Relaxed structures: Ti3Cu4Al2

Films of Ti3Cu4Al2 with (11-20) faces were cut to different thicknesses. Each has the bulk's composition, and bare surfaces. Indices refer to the conventional cell of the ordered crystal (P-3m1). The in-plane lattice was held at the bulk's, and all atoms relaxed.

The (11-20) surface of Ti3Cu4Al2 (P-3m1), 4.2 Å film, spin-polarized, relaxed in r2SCAN:
18
Lattice="7.9587 0 0 0 7.382 0 0 0 15.1187" pbc="T T F"
Cu 0.82 1.189 6.512
Ti 3.461 1.305 6.475
Ti 4.497 6.077 6.475
Cu 7.139 6.193 6.512
Al 6.242 1.244 6.553
Cu 5.297 3.608 6.62
Ti 0 3.691 6.554
Cu 2.662 3.774 6.62
Al 1.716 6.138 6.553
Cu 2.662 0.083 8.499
Cu 5.297 7.299 8.499
Ti 0 0 8.565
Al 1.716 2.447 8.566
Ti 4.497 2.386 8.644
Cu 7.139 2.502 8.607
Cu 0.82 4.88 8.607
Al 6.242 4.935 8.566
Ti 3.461 4.996 8.644

The (11-20) surface of Ti3Cu4Al2 (P-3m1), 4.2 Å film, spin-polarized, relaxed in PBEsol:
18
Lattice="7.9132 0 0 0 7.3394 0 0 0 15.1187" pbc="T T F"
Cu 0.808 1.223 6.514
Al 6.181 1.203 6.528
Ti 3.426 1.3 6.522
Ti 4.487 6.04 6.522
Al 1.732 6.137 6.528
Cu 7.105 6.116 6.514
Cu 5.276 3.584 6.602
Ti 0 3.67 6.587
Cu 2.637 3.755 6.602
Ti 0 0 8.532
Cu 2.637 0.086 8.517
Cu 5.276 7.254 8.517
Ti 4.487 2.37 8.596
Cu 7.105 2.447 8.605
Al 1.732 2.467 8.591
Cu 0.808 4.893 8.605
Al 6.181 4.872 8.591
Ti 3.426 4.969 8.596

The (11-20) surface of Ti3Cu4Al2 (P-3m1), 6.4 Å film, spin-polarized, relaxed in r2SCAN:
27
Lattice="7.9587 0 0 0 7.382 0 0 0 17.2373" pbc="T T F"
Ti 3.418 1.275 6.436
Ti 4.541 6.107 6.436
Al 6.219 1.197 6.527
Ti 0 3.691 6.521
Al 1.739 6.185 6.527
Cu 0.82 1.234 6.562
Cu 5.32 3.619 6.574
Cu 2.639 3.763 6.574
Cu 7.139 6.148 6.562
Ti 0 0 8.619
Cu 2.714 0.075 8.619
Ti 4.539 2.407 8.619
Al 1.757 2.472 8.619
Cu 7.175 2.472 8.619
Cu 0.783 4.91 8.619
Al 6.202 4.91 8.619
Ti 3.42 4.975 8.619
Cu 5.245 7.307 8.619
Cu 0.82 1.234 10.676
Al 6.219 1.197 10.71
Cu 5.32 3.619 10.663
Ti 0 3.691 10.716
Cu 2.639 3.763 10.663
Cu 7.139 6.148 10.676
Al 1.739 6.185 10.71
Ti 3.418 1.275 10.801
Ti 4.541 6.107 10.801

The (11-20) surface of Ti3Cu4Al2 (P-3m1), 6.4 Å film, spin-polarized, relaxed in PBEsol:
27
Lattice="7.9132 0 0 0 7.3394 0 0 0 17.2373" pbc="T T F"
Al 6.158 1.178 6.515
Ti 3.376 1.261 6.467
Ti 4.537 6.079 6.467
Al 1.755 6.161 6.515
Cu 0.792 1.235 6.566
Cu 5.275 3.606 6.594
Ti 0 3.67 6.558
Cu 2.639 3.733 6.594
Cu 7.121 6.104 6.566
Ti 0 0 8.619
Cu 2.711 0.074 8.619
Al 1.755 2.446 8.619
Ti 4.528 2.376 8.619
Cu 7.132 2.451 8.619
Cu 0.781 4.889 8.619
Al 6.158 4.893 8.619
Ti 3.385 4.963 8.619
Cu 5.202 7.265 8.619
Cu 5.275 3.606 10.643
Cu 2.639 3.733 10.643
Cu 0.792 1.235 10.672
Al 6.158 1.178 10.723
Ti 0 3.67 10.68
Cu 7.121 6.104 10.672
Al 1.755 6.161 10.723
Ti 3.376 1.261 10.77
Ti 4.537 6.079 10.77

The (11-20) surface of Ti3Cu4Al2 (P-3m1), 8.5 Å film, spin-polarized, relaxed in r2SCAN:
36
Lattice="7.9587 0 0 0 7.382 0 0 0 19.356" pbc="T T F"
Ti 3.452 1.292 6.426
Ti 4.506 6.09 6.426
Al 6.259 1.206 6.502
Cu 5.332 3.631 6.542
Ti 0 3.691 6.511
Cu 2.626 3.751 6.542
Al 1.699 6.176 6.502
Cu 0.863 1.255 6.588
Cu 7.096 6.127 6.588
Ti 0 0 8.626
Cu 2.703 0.052 8.552
Ti 4.578 2.445 8.602
Al 1.774 2.481 8.635
Cu 7.203 2.464 8.62
Cu 0.756 4.918 8.62
Ti 3.38 4.937 8.602
Al 6.185 4.901 8.635
Cu 5.256 7.33 8.552
Cu 0.756 1.227 10.736
Al 6.185 1.21 10.721
Ti 0 3.691 10.73
Al 1.774 6.172 10.721
Cu 7.203 6.155 10.736
Ti 3.38 1.246 10.754
Cu 5.256 3.639 10.804
Cu 2.703 3.743 10.804
Ti 4.578 6.136 10.754
Ti 0 0 12.845
Cu 2.626 0.06 12.814
Cu 7.096 2.436 12.768
Cu 0.863 4.946 12.768
Cu 5.332 7.322 12.814
Ti 4.506 2.399 12.93
Al 1.699 2.485 12.854
Al 6.259 4.897 12.854
Ti 3.452 4.983 12.93

The (11-20) surface of Ti3Cu4Al2 (P-3m1), 8.5 Å film, spin-polarized, relaxed in PBEsol:
36
Lattice="7.9132 0 0 0 7.3394 0 0 0 19.356" pbc="T T F"
Al 6.177 1.179 6.512
Ti 3.392 1.259 6.47
Ti 0 3.67 6.527
Ti 4.521 6.081 6.47
Al 1.737 6.161 6.512
Cu 0.814 1.253 6.583
Cu 5.292 3.626 6.573
Cu 2.622 3.714 6.573
Cu 7.099 6.087 6.583
Ti 0 0 8.62
Cu 2.709 0.057 8.605
Ti 4.567 2.401 8.59
Al 1.773 2.461 8.638
Cu 7.166 2.456 8.617
Cu 0.747 4.883 8.617
Ti 3.346 4.938 8.59
Al 6.141 4.879 8.638
Cu 5.204 7.283 8.605
Cu 0.747 1.213 10.739
Al 6.141 1.209 10.718
Ti 0 3.67 10.736
Al 1.773 6.13 10.718
Cu 7.166 6.126 10.739
Ti 3.346 1.268 10.766
Cu 5.204 3.613 10.751
Cu 2.709 3.726 10.751
Ti 4.567 6.071 10.766
Ti 0 0 12.829
Cu 2.622 0.044 12.783
Cu 7.099 2.417 12.773
Al 1.737 2.491 12.844
Al 6.177 4.848 12.844
Cu 0.814 4.923 12.773
Cu 5.292 7.295 12.783
Ti 4.521 2.411 12.886
Ti 3.392 4.928 12.886
